Relaxed structures: NbSe2

In NbSe2, one Se atom in 24 (site 3 of 4) was replaced by N, O or Te. All runs used one cell of 36 atoms, in which the atoms and the lattice relaxed.

N substituting for Se (site 3 of 4) in NbSe2 (P-6m2), 1 in 24, relaxed in r2SCAN+D3(BJ) (VASP):
{"group": "P31m", "cell": {"a": 5.965, "c": 25.257}, "sites": [["N", "1a", 0, 0, 0.2126], ["Nb", "3c", 0, 0.3137, 0.2432], ["Nb", "3c", 0, 0.333, 0.0014], ["Nb", "3c", 0, 0.3334, 0.7517], ["Nb", "3c", 0, 0.6656, 0.4981], ["Se", "1a", 0, 0, 0.3195], ["Se", "1a", 0, 0, 0.6856], ["Se", "1a", 0, 0, 0.8175], ["Se", "2b", "1/3", "2/3", 0.1798], ["Se", "2b", "1/3", "2/3", 0.3084], ["Se", "2b", "1/3", "2/3", 0.6855], ["Se", "2b", "1/3", "2/3", 0.8175], ["Se", "3c", 0, 0.3329, 0.5643], ["Se", "3c", 0, 0.3333, 0.4322], ["Se", "3c", 0, 0.6664, 0.9356], ["Se", "3c", 0, 0.6673, 0.0675]]}

N substituting for Se (site 3 of 4) in NbSe2 (P-6m2), 1 in 24, relaxed in rev-vdW-DF2 (VASP):
{"group": "P31m", "cell": {"a": 5.96, "c": 25.005}, "sites": [["N", "1a", 0, 0, 0.2126], ["Nb", "3c", 0, 0.3146, 0.2436], ["Nb", "3c", 0, 0.3334, 0.7517], ["Nb", "3c", 0, 0.3336, 0.0014], ["Nb", "3c", 0, 0.6661, 0.4978], ["Se", "1a", 0, 0, 0.321], ["Se", "1a", 0, 0, 0.6841], ["Se", "1a", 0, 0, 0.8188], ["Se", "2b", "1/3", "2/3", 0.1787], ["Se", "2b", "1/3", "2/3", 0.3101], ["Se", "2b", "1/3", "2/3", 0.684], ["Se", "2b", "1/3", "2/3", 0.8188], ["Se", "3c", 0, 0.3332, 0.5655], ["Se", "3c", 0, 0.3333, 0.4306], ["Se", "3c", 0, 0.6666, 0.9341], ["Se", "3c", 0, 0.6672, 0.0688]]}

O substituting for Se (site 3 of 4) in NbSe2 (P-6m2), 1 in 24, relaxed in r2SCAN+D3(BJ) (VASP):
{"group": "P31m", "cell": {"a": 5.95, "c": 25.381}, "sites": [["Nb", "3c", 0, 0.3134, 0.2438], ["Nb", "3c", 0, 0.3332, 0.0009], ["Nb", "3c", 0, 0.3334, 0.7519], ["Nb", "3c", 0, 0.6672, 0.4993], ["O", "1a", 0, 0, 0.2072], ["Se", "1a", 0, 0, 0.3174], ["Se", "1a", 0, 0, 0.686], ["Se", "1a", 0, 0, 0.8175], ["Se", "2b", "1/3", "2/3", 0.1799], ["Se", "2b", "1/3", "2/3", 0.3079], ["Se", "2b", "1/3", "2/3", 0.6859], ["Se", "2b", "1/3", "2/3", 0.8174], ["Se", "3c", 0, 0.3335, 0.5652], ["Se", "3c", 0, 0.3342, 0.4335], ["Se", "3c", 0, 0.6664, 0.9352], ["Se", "3c", 0, 0.6673, 0.0667]]}

O substituting for Se (site 3 of 4) in NbSe2 (P-6m2), 1 in 24, relaxed in rev-vdW-DF2 (VASP):
{"group": "P31m", "cell": {"a": 5.947, "c": 25.103}, "sites": [["Nb", "3c", 0, 0.3124, 0.2438], ["Nb", "3c", 0, 0.3334, 0.752], ["Nb", "3c", 0, 0.3338, 0.001], ["Nb", "3c", 0, 0.6672, 0.499], ["O", "1a", 0, 0, 0.2061], ["Se", "1a", 0, 0, 0.3189], ["Se", "1a", 0, 0, 0.6846], ["Se", "1a", 0, 0, 0.819], ["Se", "2b", "1/3", "2/3", 0.1787], ["Se", "2b", "1/3", "2/3", 0.3092], ["Se", "2b", "1/3", "2/3", 0.6845], ["Se", "2b", "1/3", "2/3", 0.819], ["Se", "3c", 0, 0.3334, 0.5665], ["Se", "3c", 0, 0.3342, 0.4318], ["Se", "3c", 0, 0.6665, 0.9338], ["Se", "3c", 0, 0.6673, 0.0682]]}

Te substituting for Se (site 3 of 4) in NbSe2 (P-6m2), 1 in 24, relaxed in r2SCAN+D3(BJ) (VASP):
{"group": "P31m", "cell": {"a": 6.008, "c": 25.396}, "sites": [["Nb", "3c", 0, 0.3333, 0.7512], ["Nb", "3c", 0, 0.3333, 0.9975], ["Nb", "3c", 0, 0.3384, 0.2516], ["Nb", "3c", 0, 0.6663, 0.5012], ["Se", "1a", 0, 0, 0.3147], ["Se", "1a", 0, 0, 0.6857], ["Se", "1a", 0, 0, 0.8161], ["Se", "2b", "1/3", "2/3", 0.186], ["Se", "2b", "1/3", "2/3", 0.3174], ["Se", "2b", "1/3", "2/3", 0.6857], ["Se", "2b", "1/3", "2/3", 0.8162], ["Se", "3c", 0, 0.333, 0.4358], ["Se", "3c", 0, 0.3332, 0.5665], ["Se", "3c", 0, 0.6658, 0.0626], ["Se", "3c", 0, 0.6667, 0.9323], ["Te", "1a", 0, 0, 0.1768]]}

Te substituting for Se (site 3 of 4) in NbSe2 (P-6m2), 1 in 24, relaxed in rev-vdW-DF2 (VASP):
{"group": "P31m", "cell": {"a": 6.0, "c": 25.227}, "sites": [["Nb", "3c", 0, 0.3328, 0.9976], ["Nb", "3c", 0, 0.3333, 0.7516], ["Nb", "3c", 0, 0.3387, 0.251], ["Nb", "3c", 0, 0.6664, 0.5013], ["Se", "1a", 0, 0, 0.3153], ["Se", "1a", 0, 0, 0.6849], ["Se", "1a", 0, 0, 0.8177], ["Se", "2b", "1/3", "2/3", 0.1841], ["Se", "2b", "1/3", "2/3", 0.318], ["Se", "2b", "1/3", "2/3", 0.6849], ["Se", "2b", "1/3", "2/3", 0.8177], ["Se", "3c", 0, 0.333, 0.4346], ["Se", "3c", 0, 0.3332, 0.5677], ["Se", "3c", 0, 0.6657, 0.064], ["Se", "3c", 0, 0.6666, 0.9312], ["Te", "1a", 0, 0, 0.1751]]}
